Relaxed structures: Cu3PS4

Biaxial strain was applied to Cu3PS4 in the (010) plane. Positive strain is tensile. The atoms and the rest of the lattice relaxed, so that the only stress is the imposed one.

Cu3PS4 (Pmn21), relaxed in r2SCAN+D3(BJ) (our DFT code):
{"group": "Pmn2_1", "cell": {"a": 7.17, "b": 6.25, "c": 6.006}, "sites": [["Cu", "2a", 0, 0.848, 0.0024], ["Cu", "4b", 0.2468, 0.6754, 0.5109], ["P", "2a", 0, 0.1744, 0.5001], ["S", "2a", 0, 0.1787, 0.8452], ["S", "2a", 0, 0.8639, 0.379], ["S", "4b", 0.2379, 0.3326, 0.3844]]}

Cu3PS4 (Pmn21), -0.5% biaxial strain in the (010) plane, relaxed in r2SCAN (our DFT code):
{"group": "Pmn2_1", "cell": {"a": 7.185, "b": 6.318, "c": 6.008}, "sites": [["Cu", "2a", 0, 0.8486, 0.0015], ["Cu", "4b", 0.2462, 0.6747, 0.51], ["P", "2a", 0, 0.1747, 0.5002], ["S", "2a", 0, 0.1781, 0.846], ["S", "2a", 0, 0.8663, 0.3794], ["S", "4b", 0.2377, 0.3329, 0.3851]]}

Cu3PS4 (Pmn21), -0.5% biaxial strain in the (010) plane, relaxed in PBEsol (our DFT code):
{"group": "Pmn2_1", "cell": {"a": 7.124, "b": 6.268, "c": 5.96}, "sites": [["Cu", "2a", 0, 0.8481, 0.0009], ["Cu", "4b", 0.2461, 0.6747, 0.51], ["P", "2a", 0, 0.1743, 0.5001], ["S", "2a", 0, 0.1775, 0.8501], ["S", "2a", 0, 0.8626, 0.3777], ["S", "4b", 0.2405, 0.3347, 0.3842]]}

Cu3PS4 (Pmn21), -0.5% biaxial strain in the (010) plane, relaxed in LDA (SIESTA):
{"group": "Pmn2_1", "cell": {"a": 7.066, "b": 6.226, "c": 5.923}, "sites": [["Cu", "2a", 0, 0.8479, 0.9985], ["Cu", "4b", 0.2447, 0.6767, 0.5109], ["P", "2a", 0, 0.1748, 0.5005], ["S", "2a", 0, 0.178, 0.8518], ["S", "2a", 0, 0.8625, 0.3752], ["S", "4b", 0.2418, 0.3369, 0.3846]]}

Cu3PS4 (Pmn21), -1% biaxial strain in the (010) plane, relaxed in r2SCAN (our DFT code):
{"group": "Pmn2_1", "cell": {"a": 7.149, "b": 6.346, "c": 5.978}, "sites": [["Cu", "2a", 0, 0.8487, 0.0004], ["Cu", "4b", 0.2454, 0.6742, 0.5095], ["P", "2a", 0, 0.1751, 0.5002], ["S", "2a", 0, 0.1773, 0.8473], ["S", "2a", 0, 0.8683, 0.3791], ["S", "4b", 0.2381, 0.3339, 0.3856]]}

Cu3PS4 (Pmn21), -1% biaxial strain in the (010) plane, relaxed in PBEsol (our DFT code):
{"group": "Pmn2_1", "cell": {"a": 7.089, "b": 6.298, "c": 5.93}, "sites": [["Cu", "2a", 0, 0.8483, 0.9999], ["Cu", "4b", 0.2453, 0.6741, 0.5094], ["P", "2a", 0, 0.1746, 0.5001], ["S", "2a", 0, 0.1766, 0.8513], ["S", "2a", 0, 0.8645, 0.3776], ["S", "4b", 0.2409, 0.3356, 0.3848]]}

Cu3PS4 (Pmn21), -1% biaxial strain in the (010) plane, relaxed in LDA (SIESTA):
{"group": "Pmn2_1", "cell": {"a": 7.031, "b": 6.257, "c": 5.893}, "sites": [["Cu", "2a", 0, 0.8479, 0.997], ["Cu", "4b", 0.2436, 0.6765, 0.5106], ["P", "2a", 0, 0.1755, 0.5006], ["S", "2a", 0, 0.1771, 0.8531], ["S", "2a", 0, 0.865, 0.3748], ["S", "4b", 0.2421, 0.3382, 0.3853]]}

Cu3PS4 (Pmn21), -1.5% biaxial strain in the (010) plane, relaxed in r2SCAN (our DFT code):
{"group": "Pmn2_1", "cell": {"a": 7.113, "b": 6.375, "c": 5.947}, "sites": [["Cu", "2a", 0, 0.8488, 0.9992], ["Cu", "4b", 0.2445, 0.6737, 0.509], ["P", "2a", 0, 0.1756, 0.5003], ["S", "2a", 0, 0.1765, 0.8486], ["S", "2a", 0, 0.8703, 0.3788], ["S", "4b", 0.2386, 0.3349, 0.3861]]}

Cu3PS4 (Pmn21), -1.5% biaxial strain in the (010) plane, relaxed in PBEsol (our DFT code):
{"group": "Pmn2_1", "cell": {"a": 7.053, "b": 6.328, "c": 5.9}, "sites": [["Cu", "2a", 0, 0.8485, 0.9985], ["Cu", "4b", 0.2444, 0.6738, 0.5091], ["P", "2a", 0, 0.1752, 0.5002], ["S", "2a", 0, 0.1759, 0.8525], ["S", "2a", 0, 0.8668, 0.3772], ["S", "4b", 0.2413, 0.3368, 0.3854]]}

Cu3PS4 (Pmn21), -1.5% biaxial strain in the (010) plane, relaxed in r2SCAN+D3(BJ) (our DFT code):
{"group": "Pmn2_1", "cell": {"a": 7.062, "b": 6.337, "c": 5.917}, "sites": [["Cu", "2a", 0, 0.8486, 0.9989], ["Cu", "4b", 0.244, 0.6738, 0.5094], ["P", "2a", 0, 0.1758, 0.5004], ["S", "2a", 0, 0.1764, 0.8491], ["S", "2a", 0, 0.8702, 0.3781], ["S", "4b", 0.2393, 0.3357, 0.386]]}

Cu3PS4 (Pmn21), -1.5% biaxial strain in the (010) plane, relaxed in LDA (SIESTA):
{"group": "Pmn2_1", "cell": {"a": 6.995, "b": 6.29, "c": 5.863}, "sites": [["Cu", "2a", 0, 0.8482, 0.9955], ["Cu", "4b", 0.2424, 0.6763, 0.5101], ["P", "2a", 0, 0.1762, 0.5007], ["S", "2a", 0, 0.1763, 0.8543], ["S", "2a", 0, 0.8675, 0.3743], ["S", "4b", 0.2425, 0.3395, 0.386]]}

Cu3PS4 (Pmn21), -1.5% biaxial strain in the (010) plane, other dimensions held, relaxed in r2SCAN (our DFT code):
{"group": "Pmn2_1", "cell": {"a": 7.113, "b": 6.29, "c": 5.947}, "sites": [["Cu", "2a", 0, 0.8482, 0.0003], ["Cu", "4b", 0.2452, 0.6747, 0.51], ["P", "2a", 0, 0.1752, 0.5002], ["S", "2a", 0, 0.1776, 0.8476], ["S", "2a", 0, 0.8671, 0.3785], ["S", "4b", 0.2386, 0.3342, 0.3853]]}

Cu3PS4 (Pmn21), -1.5% biaxial strain in the (010) plane, other dimensions held, relaxed in PBEsol (our DFT code):
{"group": "Pmn2_1", "cell": {"a": 7.053, "b": 6.239, "c": 5.9}, "sites": [["Cu", "2a", 0, 0.848, 0.9996], ["Cu", "4b", 0.2451, 0.675, 0.5101], ["P", "2a", 0, 0.1749, 0.5], ["S", "2a", 0, 0.1772, 0.8513], ["S", "2a", 0, 0.8637, 0.3767], ["S", "4b", 0.2413, 0.3361, 0.3846]]}

Cu3PS4 (Pmn21), -1.5% biaxial strain in the (010) plane, other dimensions held, relaxed in LDA (SIESTA):
{"group": "Pmn2_1", "cell": {"a": 6.995, "b": 6.194, "c": 5.863}, "sites": [["Cu", "2a", 0, 0.8476, 0.9968], ["Cu", "4b", 0.2435, 0.6773, 0.5113], ["P", "2a", 0, 0.1757, 0.5005], ["S", "2a", 0, 0.1778, 0.8529], ["S", "2a", 0, 0.864, 0.3739], ["S", "4b", 0.2424, 0.3386, 0.3852]]}
